Hexagonal SbNbAs2I2 from first principles

This crystal was derived from SbNbAs2Cl2 (P-6m2; itself made from MoS2 by substitution) by replacing Cl by I.

Method
VASP relaxed the cell in PBE+D3(BJ), with PBE PAW potentials (As, Nb_sv, Sb, I), a 520 eV cutoff, Gaussian smearing of 0.1 eV.

Computing times, on virtual CPUs of a shared server
Method | k-points | One run
PBE+D3(BJ) (VASP) | 13×13×3 | not given
rSCAN (GPAW) | 13×13×3 | 3.4 min on 4 CPUs
One run is the wall time to compute the 6-atom cell from scratch, at fixed geometry with those k-points, plus any analysis of its bands, orbitals and charges, which differs between methods.

The cell's proportions changed by 25% as it relaxed. A machine-learned potential finds that this structure, once disturbed, distorts and gains at least 87 meV per atom. The density of states is a broadened average over interpolated bands, and can be 20% or more from the value at the Fermi level itself. The formation energy's elemental references include the I2 molecule.

Structure
The crystal is hexagonal (P-6m2). Its primitive cell in POSCAR format:
SbNbAs2I2
1.0
3.8887 0 0
-1.9443 3.3677 0
0 0 12.8495
I As Nb Sb
2 2 1 1
Direct
0.3333 0.6667 0.1763
0.3333 0.6667 0.8237
0.6667 0.3333 0.3998
0.6667 0.3333 0.6002
0.3333 0.6667 0.5
0.6667 0.3333 0

Properties
Method | Formation energy (eV/atom) | Volume per atom (Å³) | Density of states at E_F (states/eV per atom)
PBE+D3(BJ) | −0.131 | 28.05 | 0.64

It has no band gap in PBE+D3(BJ), and the states at the Fermi level are mainly Nb d and I p.